Au3In3N2Bi2 (P4mm)

Au3In3N2Bi2 was derived from Cu3In3N2Bi2 (P4mm; itself made from Ca3NBi by substitution) by replacing Cu by Au.

We optimised the atoms and lattice with plane-wave PBEsol in VASP, keeping the symmetry. For comparison we relaxed it with the machine-learned potential PET-OMat-S.

Computing times, on virtual CPUs of a shared server
Method | k-points | One run
PBEsol (VASP) | 7×7×3 | 2.5 min on 2 CPUs
r2SCAN (VASP) | 7×7×3 | 5.6 min on 2 CPUs
PET-OMat-S | n/a | under 1 s on 1 CPU
One run is the wall time to compute the 10-atom cell from scratch, at fixed geometry with those k-points, plus any analysis of its bands, orbitals and charges, which differs between methods.

A machine-learned potential finds that this structure, once disturbed, distorts and gains at least 152 meV per atom. The density of states is a broadened average over interpolated bands, and can be 20% or more from the value at the Fermi level itself.

The crystal is tetragonal (P4mm). Its primitive cell in POSCAR format:
Au3In3N2Bi2
1.0
4.3662 0 0
0 4.3662 0
0 0 10.8029
N Au In Bi
2 3 3 2
Direct
0.5 0.5 0.3197
0.5 0.5 0.7077
0 0.5 0.7383
0.5 0.5 0.5118
0.5 0 0.7383
0 0.5 0.2497
0.5 0.5 0.9386
0.5 0 0.2497
0 0 0.0411
0 0 0.5051

At 0 K, PET-OMat-S finds a vibration that is very soft or unstable. In PBEsol it is unstable against its elements.

Property | Method and value
Formation energy (eV/atom) | PBEsol gives 0.459, PET-OMat-S gives 0.480
Volume per atom (Å³) | PBEsol gives 20.59, PET-OMat-S gives 22.17
Density of states at E_F (states/eV per atom) | PBEsol gives 0.43

It has no band gap in PBEsol.